Relaxed structures: HfS2

In a sheet of HfS2, every S atom was replaced by O, Se or Te. Each began in the structure of HfS2, and the atoms and the in-plane lattice relaxed within its symmetry.

A sheet of HfO2, relaxed in PBEsol (GPAW):
3
Lattice="3.2233 0 0 -1.6116 2.7914 0 0 0 15.4046" pbc="T T F"
O 1.612 0.93 6.733
Hf 0 0 7.702
O 0 1.861 8.671

A sheet of HfSe2, held on the lattice of HfS2, relaxed in PBEsol (GPAW):
3
Lattice="3.6004 0 0 -1.8002 3.1181 0 0 0 15.9081" pbc="T T F"
Se 1.8 1.039 6.33
Hf 0 0 7.954
Se 0 2.079 9.578
